Relaxed structures: Ga5Al2As5Sb2

One point defect at a time was put into Ga5Al2As5Sb2: As vacancy (site 4 of 5); Sb vacancy (next to 4 Ga); Sb vacancy (next to 3 Al and 1 Ga). The perfect cell has 42 atoms. Its lattice was held, and the atoms relaxed.

Ga5Al2As5Sb2 (Cm), relaxed in r2SCAN:
{"group": "Cm", "cell": {"a": 7.119, "b": 4.11, "c": 23.626, "beta": 95.76}, "sites": [["Al", "2a", 0.1428, 0, 0.4282], ["Al", "2a", 0.2867, 0, 0.8602], ["As", "2a", 0.1776, 0, 0.5329], ["As", "2a", 0.2524, 0.5, 0.2573], ["As", "2a", 0.3216, 0, 0.9647], ["As", "2a", 0.3903, 0.5, 0.6708], ["As", "2a", 0.4653, 0, 0.3955], ["Ga", "2a", 0.0681, 0.5, 0.7041], ["Ga", "2a", 0.2177, 0.5, 0.1533], ["Ga", "2a", 0.3554, 0.5, 0.5664], ["Ga", "2a", 0.4302, 0, 0.2907], ["Ga", "2a", 0.4995, 0.5, 0.9983], ["Sb", "2a", 0.0369, 0, 0.1109], ["Sb", "2a", 0.1055, 0.5, 0.8166]]}

Ga5Al2As5Sb2 (Cm), relaxed in PBEsol:
{"group": "Cm", "cell": {"a": 7.105, "b": 4.102, "c": 23.584, "beta": 95.76}, "sites": [["Al", "2a", 0.1429, 0, 0.4284], ["Al", "2a", 0.2867, 0, 0.8603], ["As", "2a", 0.1776, 0, 0.5332], ["As", "2a", 0.2525, 0.5, 0.2576], ["As", "2a", 0.3217, 0, 0.965], ["As", "2a", 0.3903, 0.5, 0.6708], ["As", "2a", 0.4653, 0, 0.3956], ["Ga", "2a", 0.0679, 0.5, 0.7037], ["Ga", "2a", 0.2179, 0.5, 0.1538], ["Ga", "2a", 0.3554, 0.5, 0.5663], ["Ga", "2a", 0.4302, 0, 0.2908], ["Ga", "2a", 0.4994, 0.5, 0.9979], ["Sb", "2a", 0.0368, 0, 0.1105], ["Sb", "2a", 0.1053, 0.5, 0.8162]]}

Ga5Al2As5Sb2 (Cm), relaxed in r2SCAN+D3(BJ):
{"group": "Cm", "cell": {"a": 7.082, "b": 4.089, "c": 23.507, "beta": 95.76}, "sites": [["Al", "2a", 0.2133, 0.5, 0.1397], ["Al", "2a", 0.3572, 0.5, 0.5718], ["As", "2a", 0.0347, 0.5, 0.6044], ["As", "2a", 0.1097, 0, 0.3292], ["As", "2a", 0.1784, 0.5, 0.0352], ["As", "2a", 0.2476, 0, 0.7426], ["As", "2a", 0.3224, 0.5, 0.4671], ["Ga", "2a", 0.0005, 0, 0.0016], ["Ga", "2a", 0.0698, 0.5, 0.7094], ["Ga", "2a", 0.1446, 0, 0.4337], ["Ga", "2a", 0.2822, 0, 0.8466], ["Ga", "2a", 0.432, 0, 0.296], ["Sb", "2a", 0.3946, 0, 0.1835], ["Sb", "2a", 0.4631, 0.5, 0.8891]]}

A neutral As vacancy (site 4 of 5) in Ga5Al2As5Sb2 (Cm), 42-atom cell, relaxed in r2SCAN:
41
Lattice="-6.165 -3.5594 0 -6.165 3.5594 0 0 2.3729 -23.5066" pbc="T T T"
Ga -12.294 2.361 -23.427
Ga -8.191 2.354 -23.428
Ga -4.061 2.351 -23.413
As -8.17 -0.003 -22.597
As -4.08 -0.031 -22.599
As -6.12 3.537 -22.642
Al -6.025 3.486 -20.171
Al -4.099 -0.089 -20.105
Al -8.123 0.05 -20.1
Sb -1.983 1.154 -19.25
Sb -10.21 1.109 -18.972
Sb -6.053 1.185 -18.959
Ga -1.647 0.952 -16.673
Ga -10.246 0.868 -16.2
Ga -5.863 1.328 -16.181
As -6.09 -1.168 -15.761
As -8.195 2.298 -15.762
Ga -4.318 2.473 -13.831
Ga -6.286 -1.146 -13.333
Ga -8.325 2.442 -13.334
As -8.398 0.019 -12.681
As -4.224 0.124 -12.674
As -6.244 3.594 -12.616
Al -8.322 0.009 -10.203
Al -4.177 0.068 -10.199
Al -6.199 3.569 -10.157
As -10.333 1.238 -9.384
As -6.248 1.196 -9.385
As -2.102 1.206 -9.383
Ga -10.308 1.211 -6.91
Ga -6.207 1.194 -6.911
Ga -2.086 1.202 -6.909
As -6.195 -1.173 -6.085
As -8.25 2.388 -6.093
As -4.144 2.388 -6.105
Ga -6.164 -1.185 -3.629
Ga -8.22 2.373 -3.641
Ga -4.113 2.37 -3.646
Sb -8.226 0.001 -2.598
Sb -4.103 -0.001 -2.588
Sb -6.166 3.558 -2.596

A neutral As vacancy (site 4 of 5) in Ga5Al2As5Sb2 (Cm), 42-atom cell, relaxed in PBEsol:
41
Lattice="-6.153 -3.5524 0 -6.153 3.5524 0 0.0001 2.3683 -23.4643" pbc="T T T"
Ga -4.062 2.348 -23.36
Ga -12.279 2.357 -23.381
Ga -8.184 2.352 -23.381
As -8.163 -0.001 -22.562
As -4.081 -0.031 -22.563
As -6.12 3.533 -22.604
Al -4.108 -0.084 -20.071
Al -8.127 0.054 -20.069
Al -6.025 3.481 -20.131
Sb -1.997 1.156 -19.19
Sb -10.205 1.111 -18.909
Sb -6.059 1.184 -18.904
Ga -1.752 1.006 -16.583
Ga -10.241 0.804 -16.151
Ga -5.801 1.363 -16.144
As -6.063 -1.161 -15.76
As -8.174 2.268 -15.761
Ga -4.262 2.455 -13.773
Ga -6.255 -1.145 -13.332
Ga -8.292 2.429 -13.333
As -8.36 0.016 -12.666
As -4.198 0.119 -12.664
As -6.211 3.581 -12.615
Al -8.294 0.005 -10.189
Al -4.156 0.067 -10.187
Al -6.172 3.558 -10.151
As -10.302 1.236 -9.373
As -6.227 1.19 -9.374
As -2.084 1.199 -9.372
Ga -10.284 1.209 -6.898
Ga -6.19 1.191 -6.899
Ga -2.076 1.198 -6.897
As -6.178 -1.171 -6.079
As -8.229 2.383 -6.088
As -4.131 2.382 -6.103
Ga -6.16 -1.177 -3.626
Ga -8.214 2.373 -3.64
Ga -4.114 2.369 -3.646
Sb -8.214 0.003 -2.587
Sb -4.098 0.001 -2.573
Sb -6.157 3.552 -2.586

A neutral Sb vacancy (next to 4 Ga) in Ga5Al2As5Sb2 (Cm), 42-atom cell, spin-polarized, relaxed in r2SCAN:
41
Lattice="-6.165 -3.5594 0 -6.165 3.5594 0 0 2.3729 -23.5066" pbc="T T T"
Ga -4.118 2.366 -23.097
As -4.116 -0.05 -22.756
As -6.21 3.576 -22.76
As -8.198 0.01 -22.719
Al -4.115 -0.014 -20.269
Al -6.179 3.56 -20.273
Al -8.225 -0.005 -20.242
Sb -10.288 1.177 -19.227
Sb -6.163 1.188 -19.235
Sb -2.067 1.178 -19.225
Ga -10.28 1.186 -16.561
Ga -6.167 1.185 -16.567
Ga -2.056 1.181 -16.559
As -6.167 -1.186 -15.778
As -8.223 2.369 -15.779
As -4.112 2.371 -15.782
Ga -6.162 -1.183 -13.306
Ga -8.22 2.372 -13.306
Ga -4.11 2.372 -13.308
As -8.219 -0.002 -12.522
As -4.105 0.003 -12.509
As -6.166 3.562 -12.524
Al -8.216 -0.003 -10.046
Al -4.099 0.006 -10.025
Al -6.165 3.565 -10.047
As -10.271 1.18 -9.285
As -6.17 1.194 -9.287
As -2.039 1.196 -9.244
Ga -10.278 1.208 -6.807
Ga -6.149 1.175 -6.81
Ga -2.052 1.189 -6.745
As -6.119 -1.158 -5.957
As -8.235 2.371 -5.992
As -4.12 2.361 -5.992
Ga -5.489 -0.787 -3.511
Ga -4.279 1.976 -3.518
Ga -8.641 2.429 -3.517
Sb -8.158 -0.152 -2.769
Sb -6.261 3.696 -2.77
Ga -8.225 -0.024 -0.146
Ga -0.02 0.005 -0.146

A neutral Sb vacancy (next to 4 Ga) in Ga5Al2As5Sb2 (Cm), 42-atom cell, spin-polarized, relaxed in PBEsol:
41
Lattice="-6.153 -3.5524 0 -6.153 3.5524 0 0.0001 2.3683 -23.4643" pbc="T T T"
Ga -4.107 2.361 -23.082
As -6.2 3.572 -22.752
As -4.105 -0.057 -22.745
As -8.176 0.012 -22.697
Al -4.105 -0.012 -20.264
Al -6.163 3.552 -20.269
Al -8.214 -0.008 -20.228
Sb -10.269 1.179 -19.191
Sb -6.149 1.186 -19.203
Sb -2.059 1.172 -19.188
Ga -10.261 1.184 -16.529
Ga -6.155 1.183 -16.536
Ga -2.051 1.177 -16.525
As -4.104 2.366 -15.754
As -6.155 -1.183 -15.748
As -8.207 2.363 -15.749
Ga -6.15 -1.181 -13.275
Ga -8.205 2.367 -13.276
Ga -4.103 2.367 -13.28
As -8.204 -0.003 -12.497
As -4.097 0.003 -12.481
As -6.154 3.555 -12.499
Al -8.202 -0.005 -10.019
Al -4.091 0.007 -9.994
Al -6.155 3.559 -10.021
As -10.252 1.176 -9.256
As -6.16 1.192 -9.258
As -2.034 1.194 -9.208
Ga -10.261 1.209 -6.779
Ga -6.137 1.17 -6.781
Ga -2.052 1.184 -6.709
As -8.219 2.364 -5.961
As -4.115 2.36 -5.964
As -6.111 -1.158 -5.921
Ga -5.434 -0.759 -3.489
Ga -4.285 1.966 -3.491
Ga -8.641 2.418 -3.486
Sb -8.13 -0.176 -2.79
Sb -6.266 3.714 -2.791
Ga -8.207 -0.028 -0.168
Ga -0.021 0.008 -0.169

A neutral Sb vacancy (next to 3 Al and 1 Ga) in Ga5Al2As5Sb2 (Cm), 42-atom cell, spin-polarized, relaxed in r2SCAN:
41
Lattice="-6.165 -3.5594 0 -6.165 3.5594 0 0 2.3729 -23.5066" pbc="T T T"
Ga -6.17 -1.189 -23.421
Ga -8.22 2.38 -23.421
Ga -4.105 2.37 -23.421
As -8.22 -0.028 -22.61
As -4.085 0.015 -22.608
As -6.19 3.574 -22.609
Al -3.669 0.255 -20.152
Al -2.055 3.057 -20.153
Al -6.605 3.814 -20.152
Sb -10.276 1.188 -19.356
Sb -6.164 1.189 -19.356
Ga -10.275 1.185 -16.716
Ga -6.165 1.185 -16.716
Ga -2.056 1.186 -16.177
As -6.133 -1.169 -15.841
As -8.22 2.333 -15.839
As -4.143 2.39 -15.84
Ga -6.16 -1.184 -13.345
Ga -8.22 2.366 -13.344
Ga -4.115 2.375 -13.345
As -8.22 -0.006 -12.564
As -4.107 0.002 -12.564
As -6.168 3.561 -12.564
Al -8.22 0 -10.083
Al -4.112 -0.001 -10.083
Al -6.163 3.558 -10.083
As -10.273 1.186 -9.31
As -6.167 1.186 -9.31
As -2.055 1.185 -9.313
Ga -10.272 1.188 -6.823
Ga -6.168 1.188 -6.823
Ga -2.055 1.182 -6.825
As -6.165 -1.186 -6.047
As -8.22 2.373 -6.022
As -4.11 2.373 -6.047
Ga -6.165 -1.186 -3.591
Ga -8.22 2.374 -3.551
Ga -4.11 2.373 -3.591
Sb -8.22 -0.014 -2.577
Sb -4.124 0.008 -2.577
Sb -6.151 3.568 -2.577

A neutral Sb vacancy (next to 3 Al and 1 Ga) in Ga5Al2As5Sb2 (Cm), 42-atom cell, spin-polarized, relaxed in PBEsol:
41
Lattice="-6.153 -3.5524 0 -6.153 3.5524 0 0.0001 2.3683 -23.4643" pbc="T T T"
Ga -6.158 -1.189 -23.305
Ga -8.203 2.373 -23.304
Ga -4.094 2.363 -23.306
As -8.203 -0.034 -22.502
As -4.073 0.016 -22.505
As -6.179 3.568 -22.506
Al -3.631 0.272 -20.031
Al -2.05 3 -20.029
Al -6.621 3.824 -20.033
Sb -10.252 1.182 -19.303
Sb -6.154 1.182 -19.303
Ga -10.256 1.183 -16.666
Ga -6.154 1.183 -16.666
Ga -2.053 1.185 -16.562
As -6.142 -1.178 -15.849
As -8.205 2.356 -15.85
As -4.115 2.374 -15.849
Ga -6.165 -1.189 -13.369
Ga -8.205 2.383 -13.369
Ga -4.092 2.363 -13.369
As -8.205 0.001 -12.574
As -4.102 0.003 -12.573
As -6.155 3.556 -12.573
Al -8.204 0.001 -10.095
Al -4.103 0 -10.095
Al -6.153 3.553 -10.095
As -10.254 1.185 -9.302
As -6.155 1.185 -9.302
As -2.052 1.183 -9.304
Ga -10.25 1.188 -6.822
Ga -6.158 1.188 -6.822
Ga -2.051 1.18 -6.824
As -6.153 -1.182 -6.034
As -8.204 2.37 -6.005
As -4.102 2.37 -6.034
Ga -6.152 -1.183 -3.585
Ga -4.103 2.369 -3.585
Ga -8.204 2.366 -3.541
Sb -8.203 -0.019 -2.517
Sb -4.115 0.01 -2.518
Sb -6.138 3.563 -2.518

A neutral Sb vacancy (next to 3 Al and 1 Ga) in Ga5Al2As5Sb2 (Cm), 42-atom cell, spin-polarized, relaxed in r2SCAN+D3(BJ):
41
Lattice="-6.1334 -3.5411 0 -6.1334 3.5411 0 0 2.3607 -23.3877" pbc="T T T"
Ga -6.137 -1.182 -23.294
Ga -8.178 2.366 -23.294
Ga -4.086 2.359 -23.294
As -8.178 -0.029 -22.486
As -4.063 0.016 -22.484
As -6.159 3.557 -22.484
Al -3.637 0.262 -20.037
Al -2.044 3.025 -20.038
Al -6.585 3.803 -20.037
Sb -10.223 1.182 -19.262
Sb -6.133 1.183 -19.262
Ga -10.222 1.179 -16.635
Ga -6.134 1.179 -16.635
Ga -2.044 1.179 -16.121
As -6.101 -1.163 -15.769
As -8.178 2.321 -15.766
As -4.121 2.378 -15.769
Ga -6.13 -1.179 -13.284
Ga -8.178 2.355 -13.282
Ga -4.092 2.362 -13.284
As -8.178 -0.005 -12.506
As -4.087 0.001 -12.506
As -6.136 3.542 -12.506
Al -8.178 0 -10.035
Al -4.091 -0.001 -10.035
Al -6.131 3.54 -10.035
As -10.22 1.18 -9.264
As -6.135 1.18 -9.264
As -2.044 1.178 -9.268
Ga -10.218 1.183 -6.789
Ga -6.137 1.183 -6.789
Ga -2.044 1.176 -6.791
As -6.134 -1.18 -6.018
As -8.178 2.361 -5.989
As -4.089 2.361 -6.018
Ga -6.134 -1.18 -3.573
Ga -4.088 2.361 -3.573
Ga -8.178 2.362 -3.529
Sb -8.178 -0.016 -2.556
Sb -4.104 0.009 -2.557
Sb -6.118 3.55 -2.557
